Trigonal Bi2CN2O2 from first principles

This crystal was derived from Y2CN2O2 (P-3m1) by replacing Y by Bi.

PBEsol: plane-wave DFT (VASP), gave the structure
HSE06: hybrid DFT (VASP), at the PBEsol geometry
PBEsol+SOC: plane-wave DFT (VASP), at the PBEsol geometry

Computing times, on virtual CPUs of a shared Intel Xeon server
Method | k-points | One run
PBEsol (VASP) | 8×8×3 | 48 s on 1 CPU
PBEsol+SOC (VASP) | 8×8×3 | 3.4 min on 1 CPU
r2SCAN (VASP) | 8×8×3 | 70 s on 2 CPUs
rMGGAC (VASP) | 8×8×3 | 1.8 min on 1 CPU
HSE06 (VASP) | 4×4×2 | 67 s on 8 CPUs
r2SCAN0 (VASP) | 4×4×2 | 56 s on 8 CPUs
RPA@r2SCAN (VASP) | n/a | 39 min on 16 CPUs
One run is the wall time to compute the 7-atom cell from scratch, at fixed geometry with those k-points, plus any analysis of its bands, orbitals and charges, which differs between methods. The RPA's time for a cell covers about twenty starts of its program, on the primitive cell and several k-meshes, which count as one run.

The formation energy's elemental references include diamond-cubic C.

data_Bi2CN2O2
_symmetry_space_group_name_H-M 'P-3m1'
_symmetry_Int_Tables_number 164
_cell_length_a 3.897
_cell_length_b 3.897
_cell_length_c 8.233
_cell_angle_alpha 90
_cell_angle_beta 90
_cell_angle_gamma 120
loop_
_atom_site_label
_atom_site_fract_x
_atom_site_fract_y
_atom_site_fract_z
C1 0 0 0
N1 0 0 0.1501
O1 0.6667 0.3333 0.4043
Bi1 0.3333 0.6667 0.3167

At 0 K, PBEsol finds no imaginary vibration at the zone centre, though the machine-learned potential SevenNet-l3i5 finds it unstable against strain. The RPA's numerical error is about 5 meV per atom in a crystal with a clear gap and 15 in one without, or at times three times that, so it doesn't resolve smaller differences. In RPA@r2SCAN (VASP), at the PBEsol geometry and so with some strain energy, this crystal's formation energy from the elements is −0.445 eV/atom.

Property | Method and value
Band gap (eV) | PBEsol gives 1.96, HSE06 gives 2.92, PBEsol+SOC gives 1.62
Formation energy (eV/atom) | PBEsol gives −0.554
Volume per atom (Å³) | PBEsol gives 15.47
Harmonic-mean electron mass (m_e) | PBEsol gives 0.670, PBEsol+SOC gives 1.229
Harmonic-mean hole mass (m_e) | PBEsol gives 0.98, PBEsol+SOC gives 0.98

In PBEsol the gap is indirect; the valence edge is mainly N p and O p; the conduction edge is mainly Bi p and O p. Local-orbital LDA in the program SIESTA disagrees on the formation energy, giving −0.712 eV/atom. r2SCAN0 typically makes a semiconductor's gap 0.7 eV too wide. The hybrid r2SCAN0 in the program VASP disagrees on the band gap, giving 3.75 eV.